Sb2As5P5 (Pc)

Sb2As5P5 was modelled from SbP5 (Cm) by making a 2 + 2 superlattice of P and As (010) planes.

How was it computed?
We optimised the atoms and lattice with plane-wave PBEsol in VASP, keeping the symmetry. For comparison we relaxed it with the machine-learned potential PET-OMAD-S.

Computing times, on virtual CPUs of a shared Intel Xeon server
Method | k-points | One run
PBEsol (VASP) | 4×3×2 | not given
r2SCAN (GPAW) | 4×3×2 | 24 min on 8 CPUs
HSE06 (VASP) | 2×2×1 | not given
PET-OMAD-S | n/a | under 1 s on 1 CPU
One run is the wall time to compute the 24-atom cell from scratch, at fixed geometry with those k-points, plus any analysis of its bands, orbitals and charges, which differs between methods.

The formation energy's elemental references include orthorhombic P.

Where are the atoms?
The crystal is monoclinic, Pc (No. 7), with a = 5.541 Å, b = 7.448 Å, c = 12.997 Å, β = 112.3°. Its sites are As 2a (0.455, 0.367, 0.4729), 2a (0.590, 0.365, 0.1704), 2a (0.100, 0.370, 0.1599), 2a (0.307, 0.634, 0.3412), 2a (0.727, 0.633, 0.3000); P 2a (0.444, 0.115, 0.9694), 2a (0.567, 0.115, 0.6726), 2a (0.143, 0.123, 0.6577), 2a (0.336, 0.115, 0.3447), 2a (0.696, 0.114, 0.2983); Sb 2a (0.989, 0.629, 0.0095), 2a (0.978, 0.118, 0.0038).

What is known of its stability?
At 0 K, PET-OMAD-S finds no imaginary vibration in a supercell of 48 atoms. In PBEsol it is unstable against its elements.

What does the calculation predict?
Property | Method and value
Formation energy (eV/atom) | PBEsol gives 0.058, PET-OMAD-S gives 0.064
Volume per atom (Å³) | PBEsol gives 20.68, PET-OMAD-S gives 21.35
Bulk modulus (GPa) | PET-OMAD-S gives 32

It has no band gap in PBEsol.